SrLa2P2Cl2 (Cc)

The starting structure is that of CaLa2S4 (I-42d), with S replaced by equal parts of P and Cl and Ca replaced by Sr in one ordered arrangement.

Structure relaxed by PBEsol in the program VASP. Also run on that structure: the hybrid HSE06@PBE (GPAW) and r2SCAN (Quantum ESPRESSO). Relaxed separately: the machine-learned potential PET-MAD-S 1.6.

Computing times, on virtual CPUs of a shared server
Method | k-points | One run
PBEsol (VASP) | 4×4×4 | not given
r2SCAN (Quantum ESPRESSO) | 4×4×4 | 5 min on 8 CPUs
HSE06@PBE (GPAW) | 2×2×2 | not given
PET-MAD-S 1.6 | n/a | under 1 s on 1 CPU
One run is the wall time to compute the 14-atom cell from scratch, at fixed geometry with those k-points, plus any analysis of its bands, orbitals and charges, which differs between methods.

The formation energy's elemental references include orthorhombic P. In PBEsol, the conduction edge lies off the points of symmetry and was only roughly located, which at times puts the electron mass 10% or more off.

Monoclinic, Cc (No. 9), with a = 9.107 Å, b = 12.621 Å, c = 7.448 Å, β = 123.2°
P 4a (0.048, 0.1764, 0.256), 4a (0.387, 0.0068, 0.099)
Cl 4a (0.334, 0.4284, 0.253), 4a (0.211, 0.7478, 0.374)
Sr 4a (0.139, 0.6173, 0.007)
La 4a (0.402, 0.1806, 0.377), 4a (0.105, 0.0565, 0.632)

Sr has 3 Cl at 2.94 to 3.28 and 4 P at 3.04 to 3.21 Å; La has 3 Cl at 2.89 to 3.28 and 4 P at 2.83 to 3.21 Å.

Property | Method and value
Band gap (eV) | PBEsol gives 1.03, HSE06@PBE gives 1.89, r2SCAN gives 1.32
Formation energy (eV/atom) | PBEsol gives −1.791, PET-MAD-S 1.6 gives −2.071
Volume per atom (Å³) | PBEsol gives 25.58, PET-MAD-S 1.6 gives 26.79
Bulk modulus (GPa) | PET-MAD-S 1.6 gives 41
Harmonic-mean electron mass (m_e) | PBEsol gives 1.383
Harmonic-mean hole mass (m_e) | PBEsol gives 0.67

In PBEsol the gap is nearly direct; the conduction edge is mainly La d.

At 0 K, PET-MAD-S 1.6 finds no imaginary vibration at the zone centre.